Relaxed structures: Li2Te

Hydrostatic pressure was applied to Li2Te. The atoms and the lattice relaxed at each pressure.

Li2Te (Fm-3m), relaxed in r2SCAN+rVV10 (VASP):
{"group": "Fm-3m", "cell": {"a": 6.491}, "sites": [["Li", "8c", 0.25, 0.25, 0.25], ["Te", "4a", 0, 0, 0]]}

Li2Te (Fm-3m), at 1.5 GPa, relaxed in PBE (VASP):
{"group": "Fm-3m", "cell": {"a": 6.403}, "sites": [["Li", "8c", 0.25, 0.25, 0.25], ["Te", "4a", 0, 0, 0]]}

Li2Te (Fm-3m), at 1.5 GPa, relaxed in r2SCAN+rVV10 (VASP):
{"group": "Fm-3m", "cell": {"a": 6.386}, "sites": [["Li", "8c", 0.25, 0.25, 0.25], ["Te", "4a", 0, 0, 0]]}

Li2Te (Fm-3m), at 3 GPa, relaxed in PBE (VASP):
{"group": "Fm-3m", "cell": {"a": 6.31}, "sites": [["Li", "8c", 0.25, 0.25, 0.25], ["Te", "4a", 0, 0, 0]]}

Li2Te (Fm-3m), at 3 GPa, relaxed in r2SCAN+rVV10 (VASP):
{"group": "Fm-3m", "cell": {"a": 6.299}, "sites": [["Li", "8c", 0.25, 0.25, 0.25], ["Te", "4a", 0, 0, 0]]}

Li2Te (Fm-3m), at 4.5 GPa, relaxed in PBE (VASP):
{"group": "Fm-3m", "cell": {"a": 6.232}, "sites": [["Li", "8c", 0.25, 0.25, 0.25], ["Te", "4a", 0, 0, 0]]}

Li2Te (Fm-3m), at 4.5 GPa, relaxed in r2SCAN+rVV10 (VASP):
{"group": "Fm-3m", "cell": {"a": 6.224}, "sites": [["Li", "8c", 0.25, 0.25, 0.25], ["Te", "4a", 0, 0, 0]]}
